Relaxed structures: Nb2WMo

A uniaxial stress strained Nb2WMo along [100]. Positive strain is tensile. Indices refer to the conventional cell of the ordered crystal (Cmm2). The atoms and the rest of the lattice relaxed, so that the only stress is the imposed one.

Nb2WMo (Cmm2), -0.8% uniaxial strain along [100], relaxed in PBE (VASP):
{"group": "Cmm2", "cell": {"a": 3.201, "b": 4.598, "c": 9.165}, "sites": [["Mo", "2a", 0, 0, 0.0057], ["Nb", "2a", 0, 0, 0.4936], ["Nb", "2b", 0, 0.5, 0.7575], ["W", "2b", 0, 0.5, 0.2431]]}

Nb2WMo (Cmm2), +0.8% uniaxial strain along [100], relaxed in PBE (VASP):
{"group": "Cmm2", "cell": {"a": 3.253, "b": 4.57, "c": 9.131}, "sites": [["Mo", "2a", 0, 0, 0.0057], ["Nb", "2a", 0, 0, 0.4936], ["Nb", "2b", 0, 0.5, 0.7574], ["W", "2b", 0, 0.5, 0.2433]]}

Nb2WMo (Cmm2), +1.6% uniaxial strain along [100], relaxed in PBE (VASP):
{"group": "Cmm2", "cell": {"a": 3.278, "b": 4.558, "c": 9.114}, "sites": [["Mo", "2a", 0, 0, 0.0058], ["Nb", "2a", 0, 0, 0.4935], ["Nb", "2b", 0, 0.5, 0.7574], ["W", "2b", 0, 0.5, 0.2433]]}

Nb2WMo (Cmm2), +1.6% uniaxial strain along [100], other dimensions held, relaxed in PBE (VASP):
{"group": "Cmm2", "cell": {"a": 3.278, "b": 4.583, "c": 9.148}, "sites": [["Mo", "2a", 0, 0, 0.006], ["Nb", "2a", 0, 0, 0.4932], ["Nb", "2b", 0, 0.5, 0.7576], ["W", "2b", 0, 0.5, 0.2431]]}
